Orthorhombic AuScF4 from first principles

AuScF4 was derived from AuAlF4 (Cmmm; itself made from MnF2 by substitution) by replacing Al by Sc.

Structure relaxed by r2SCAN+D3(BJ) in a DFT program. Relaxed separately: PBE+D3(BJ) and the machine-learned potential PET-MAD-S 1.6+D3(BJ).

Computing times, on virtual CPUs of a shared Intel Xeon (Granite Rapids) server
Method | k-points | One run
r2SCAN+D3(BJ) | 5×5×9 | 35 s on 1 CPU
PBE+D3(BJ) | 5×5×9 | 24 s on 1 CPU
r2SCAN | 5×5×9 | 21 s on 1 CPU
PET-MAD-S 1.6+D3(BJ) | n/a | under 1 s on 1 CPU
One run is the wall time to compute the 6-atom cell from scratch, at fixed geometry with those k-points, plus any analysis of its bands, orbitals and charges, which differs between methods.

A machine-learned potential finds that this structure, once disturbed, distorts and gains at least 103 meV per atom.

Property | r2SCAN+D3(BJ) | PBE+D3(BJ) | PET-MAD-S 1.6+D3(BJ)
Band gap (eV) | 1.21 | 0.86 | n/a
Formation energy (eV/atom) | −2.815 | −2.562 | −2.867
Volume per atom (Å³) | 16.14 | 16.71 | 15.76
Harmonic-mean electron mass (m_e) | 0.744 | 0.747 | n/a
Highest TO phonon at Γ (cm⁻¹) | n/a | 491 | 556

In r2SCAN+D3(BJ) the gap is indirect; the valence edge is mainly Au d and F p; the conduction edge is mainly Au s.

At 0 K, PBE+D3(BJ) finds it unstable, with imaginary vibration at the zone centre (down to 123i cm⁻¹).

The crystal is orthorhombic (Cmmm). Its primitive cell in fractional coordinates:
a, b, c = 5.531, 5.531, 3.169 Å; α, β, γ = 90°, 90°, 87.41°
F 0.2582 0.7418 0
F 0.8385 0.8385 0.5
F 0.7418 0.2582 0
F 0.1615 0.1615 0.5
Sc 0 0 0
Au 0.5 0.5 0.5

Sc has 6 F at 1.97 to 2.04 Å.